Relaxed structures: VAsBr

A second layer was laid on a sheet of VAsBr, in different stackings. The atoms and the in-plane lattice relaxed, and the threefold axis kept the layers from sliding.

A sheet of VAsBr, spin-polarized, relaxed in PBE+D3(BJ) (VASP):
3
Lattice="3.3103 0 0 -1.6552 2.8668 0 0 0 16.3316" pbc="T T F"
As 1.655 0.956 6.48
V 0 0 8.08
Br 1.655 0.956 9.801

A sheet of VAsBr, two layers, parallel, As over Br, spin-polarized, relaxed in PBE+D3(BJ) (VASP):
6
Lattice="3.3127 0 0 -1.6563 2.8689 0 0 0 23.1861" pbc="T T F"
As 0 0 6.573
V 0 1.913 8.166
Br 0 0 9.88
As 0 0 13.319
V 0 1.913 14.882
Br 0 0 16.599

A sheet of VAsBr, two layers, parallel, As over a hollow, spin-polarized, relaxed in PBE+D3(BJ) (VASP):
6
Lattice="3.3112 0 0 -1.6556 2.8676 0 0 0 22.4861" pbc="T T F"
As 0 0 6.475
V 0 1.912 8.059
Br 0 0 9.768
As 1.656 0.956 12.724
V 0 0 14.29
Br 1.656 0.956 16.001

A sheet of VAsBr, two layers, turned 180°, As over V, spin-polarized, relaxed in PBE+D3(BJ) (VASP):
6
Lattice="3.3098 0 0 -1.6549 2.8664 0 0 0 22.4861" pbc="T T F"
As 0 0 6.454
V 0 1.911 8.038
Br 0 0 9.752
As 0 1.911 12.741
V 0 0 14.31
Br 0 1.911 16.023

A sheet of VAsBr, two layers, turned 180°, As over a hollow, spin-polarized, relaxed in PBE+D3(BJ) (VASP):
6
Lattice="3.3168 0 0 -1.6584 2.8724 0 0 0 22.4861" pbc="T T F"
As 0 0 6.513
V 0 1.915 8.099
Br 0 0 9.803
As 1.658 0.957 12.696
V 0 1.915 14.246
Br 1.658 0.957 15.961
